Nb4Co4Si3Ge (P-43m)

This crystal was derived from NbCoGe (F-43m) by replacing 75% of the Ge by Si in an ordered pattern.

VASP relaxed the cell in HSE06, with PBE PAW potentials (Si, Co, Ge_d, Nb_sv), a 500 eV cutoff, Gaussian smearing of 0.02 eV, 25% exact exchange screened at 0.2 1/Å, and energies, forces and stresses corrected to twice the k-points along each axis by r2SCAN's change. A copy was also relaxed with r2SCAN (VASP).

Computing times, on virtual CPUs of a shared Intel Xeon server
Method | k-points | One run
HSE06 (VASP) | 2×2×2 | 5.8 min on 4 CPUs
r2SCAN (VASP) | 4×4×4 | 4.9 min on 1 CPU
OFR2 (VASP) | 4×4×4 | 3.6 min on 1 CPU
revTPSS (VASP) | 4×4×4 | 3.4 min on 2 CPUs
HSEsol (VASP) | 3×3×3 | 6 min on 8 CPUs
One run is the wall time to compute the 12-atom cell from scratch, at fixed geometry with those k-points, plus any analysis of its bands, orbitals and charges, which differs between methods. Semilocal runs correct the energies, forces and stresses of HSE06 (VASP) and HSEsol (VASP) for a coarse k-mesh, and a single run's time leaves them out.

The properties listed below are for a state with no moment on Co. The HSE06 k-mesh is coarse, which can put its gap about 0.1 eV off.

The crystal is cubic (P-43m). Its primitive cell in JSON:
{"lattice_angstrom": [[0.0, 0.0, -5.579], [0.0, -5.579, 0.0], [-5.579, 0.0, 0.0]], "species": ["Co", "Co", "Co", "Co", "Si", "Si", "Si", "Ge", "Nb", "Nb", "Nb", "Nb"], "fractional": [[0.2523, 0.2523, 0.2477], [0.2523, 0.7477, 0.7523], [0.7477, 0.2523, 0.7523], [0.7477, 0.7477, 0.2477], [0.5, 0.5, 0.5], [0.5, 0.0, 0.0], [0.0, 0.5, 0.0], [0.0, 0.0, 0.5], [0.0, 0.0, 0.0], [0.0, 0.5, 0.5], [0.5, 0.0, 0.5], [0.5, 0.5, 0.0]]}

Band gap (eV): HSE06 gives 1.64, r2SCAN gives 1.08
Formation energy (eV/atom): HSE06 gives −0.537, r2SCAN gives −0.613
Volume per atom (Å³): HSE06 gives 14.47, r2SCAN gives 14.75
Bulk modulus (GPa): HSE06 gives 216, r2SCAN gives 206

In HSE06 the gap is indirect; the conduction edge is mainly Nb d.

At 0 K, PBEsol in the program VASP finds no imaginary vibration at the zone centre.